Crystal record: WMoPtAl9 (P312)

This crystal was built from WMoCuAl9 (P312; itself made from MoAl5 by substitution) by replacing Cu by Pt.

Method
We optimised the atoms and lattice with plane-wave r2SCAN in our DFT code, keeping the symmetry. We then ran the hybrid HSE06 (our DFT code) on the result. For comparison we relaxed it with PBEsol (our DFT code) and the machine-learned potential MACE-MPA-0.

Computing times, on virtual CPUs of a shared AMD EPYC server
Method | k-points | One run
r2SCAN (our DFT code) | 8×8×4 | 58 s on 1 CPU
PBEsol (our DFT code) | 8×8×4 | 31 s on 1 CPU
MS0 (VASP) | 8×8×4 | not given
r2SCAN+SOC (our DFT code) | 8×8×4 | 87 s on 2 CPUs
HSE06 (our DFT code) | 8×8×4 | 52 s on 6 CPUs
MACE-MPA-0 | n/a | under 1 s on 1 CPU
PBEsol+DMFT (w2dynamics) | 8×8×4 | not given
One run is the wall time to compute the 12-atom cell from scratch, at fixed geometry with those k-points, plus any analysis of its bands, orbitals and charges, which differs between methods. DMFT's k-points and times are for primitive cells, which can have fewer atoms, and one run covers its bands and all the iterations of its loop.

HSE06 tends to make a metal's bands too wide and its moments too large, so a GGA is often nearer to measurement. The density of states is a broadened average over interpolated bands, and can be 20% or more from the value at the Fermi level itself.

Structure
data_WMoPtAl9
_symmetry_space_group_name_H-M 'P312'
_symmetry_Int_Tables_number 149
_cell_length_a 4.869
_cell_length_b 4.869
_cell_length_c 8.799
_cell_angle_alpha 90
_cell_angle_beta 90
_cell_angle_gamma 120
loop_
_atom_site_label
_atom_site_fract_x
_atom_site_fract_y
_atom_site_fract_z
Al1 0.0004 0.3254 0.2465
Al2 0.3333 0.6667 0.5
Al3 0.3333 0.6667 0
Al4 0.6667 0.3333 0.5
Pt1 0 0 0
Mo1 0.6667 0.3333 0
W1 0 0 0.5

Properties
Property | r2SCAN | HSE06 | PBEsol | MACE-MPA-0
Formation energy (eV/atom) | −0.283 | n/a | −0.260 | −0.290
Volume per atom (Å³) | 15.05 | n/a | 15.04 | 15.12
Bulk modulus (GPa) | n/a | n/a | 143 | 152
Density of states within 0.4 eV of E_F (states/eV per atom) | 0.35 | 0.29 | 0.38 | n/a
Shear modulus (GPa) | n/a | n/a | 63 | 70
Debye temperature from elasticity (K) | n/a | n/a | 417 | 438
Highest phonon at Γ (cm⁻¹) | n/a | n/a | 377 | 327

It has no band gap in r2SCAN. It has none in HSE06 either. Dynamical mean-field theory (PBEsol+DMFT in w2dynamics; U = 3.2 eV and J = 0.53 eV on Mo d) describes the paramagnet at 600 K. Such results depend on U and J. The paramagnet is a Fermi liquid. It has a mass enhancement of 1.1 and no large unscreened d moment.

Stability
At 0 K, PBEsol finds an imaginary vibration in a supercell of 216 atoms, which may only come from too few k-points.